Relaxed structures: In4GaN5

In In4GaN5, every In atom was replaced by Al, Sc or As. Each began in the structure of In4GaN5, and the atoms and the lattice relaxed within its symmetry.

In4GaN5 (R3m), relaxed in PBEsol (VASP):
{"group": "R3m", "cell": {"a": 3.459, "c": 42.531}, "sites": [["Ga", "3a", 0, 0, 0.4007], ["In", "3a", 0, 0, 0.003], ["In", "3a", 0, 0, 0.1991], ["In", "3a", 0, 0, 0.601], ["In", "3a", 0, 0, 0.7971], ["N", "3a", 0, 0, 0.0542], ["N", "3a", 0, 0, 0.2496], ["N", "3a", 0, 0, 0.446], ["N", "3a", 0, 0, 0.6516], ["N", "3a", 0, 0, 0.8477]]}

In4GaN5 (R3m), relaxed in LDA (SIESTA):
{"group": "R3m", "cell": {"a": 3.442, "c": 42.356}, "sites": [["Ga", "3a", 0, 0, 0.4007], ["In", "3a", 0, 0, 0.0032], ["In", "3a", 0, 0, 0.199], ["In", "3a", 0, 0, 0.6011], ["In", "3a", 0, 0, 0.797], ["N", "3a", 0, 0, 0.0542], ["N", "3a", 0, 0, 0.2496], ["N", "3a", 0, 0, 0.446], ["N", "3a", 0, 0, 0.6516], ["N", "3a", 0, 0, 0.8476]]}

Sc4GaN5 (R3m), relaxed in PBEsol (VASP):
{"group": "R3m", "cell": {"a": 3.378, "c": 41.529}, "sites": [["Ga", "3a", 0, 0, 0.5993], ["N", "3a", 0, 0, 0.1517], ["N", "3a", 0, 0, 0.3486], ["N", "3a", 0, 0, 0.5524], ["N", "3a", 0, 0, 0.7502], ["N", "3a", 0, 0, 0.9473], ["Sc", "3a", 0, 0, 0.2024], ["Sc", "3a", 0, 0, 0.3993], ["Sc", "3a", 0, 0, 0.8009], ["Sc", "3a", 0, 0, 0.998]]}

Sc4GaN5 (R3m), relaxed in r2SCAN (VASP):
{"group": "R3m", "cell": {"a": 3.4, "c": 41.782}, "sites": [["Ga", "3a", 0, 0, 0.5992], ["N", "3a", 0, 0, 0.1518], ["N", "3a", 0, 0, 0.3486], ["N", "3a", 0, 0, 0.5525], ["N", "3a", 0, 0, 0.7502], ["N", "3a", 0, 0, 0.9471], ["Sc", "3a", 0, 0, 0.2025], ["Sc", "3a", 0, 0, 0.3993], ["Sc", "3a", 0, 0, 0.8009], ["Sc", "3a", 0, 0, 0.9979]]}

Sc4GaN5 (R3m), relaxed in LDA (SIESTA):
{"group": "R3m", "cell": {"a": 3.352, "c": 41.219}, "sites": [["Ga", "3a", 0, 0, 0.4006], ["N", "3a", 0, 0, 0.0526], ["N", "3a", 0, 0, 0.2498], ["N", "3a", 0, 0, 0.4477], ["N", "3a", 0, 0, 0.6513], ["N", "3a", 0, 0, 0.8483], ["Sc", "3a", 0, 0, 0.0019], ["Sc", "3a", 0, 0, 0.1992], ["Sc", "3a", 0, 0, 0.6007], ["Sc", "3a", 0, 0, 0.7978]]}

Sc4GaN5 (R3m), held on the lattice of In4GaN5, relaxed in PBEsol (VASP):
{"group": "R3m", "cell": {"a": 3.459, "c": 42.531}, "sites": [["Ga", "3a", 0, 0, 0.599], ["N", "3a", 0, 0, 0.1517], ["N", "3a", 0, 0, 0.3487], ["N", "3a", 0, 0, 0.5522], ["N", "3a", 0, 0, 0.7502], ["N", "3a", 0, 0, 0.9475], ["Sc", "3a", 0, 0, 0.2023], ["Sc", "3a", 0, 0, 0.3994], ["Sc", "3a", 0, 0, 0.8009], ["Sc", "3a", 0, 0, 0.9982]]}

Sc4GaN5 (R3m), held on the lattice of In4GaN5, relaxed in LDA (SIESTA):
{"group": "R3m", "cell": {"a": 3.442, "c": 42.356}, "sites": [["Ga", "3a", 0, 0, 0.599], ["N", "3a", 0, 0, 0.1516], ["N", "3a", 0, 0, 0.3488], ["N", "3a", 0, 0, 0.552], ["N", "3a", 0, 0, 0.7502], ["N", "3a", 0, 0, 0.9477], ["Sc", "3a", 0, 0, 0.2022], ["Sc", "3a", 0, 0, 0.3994], ["Sc", "3a", 0, 0, 0.8009], ["Sc", "3a", 0, 0, 0.9983]]}
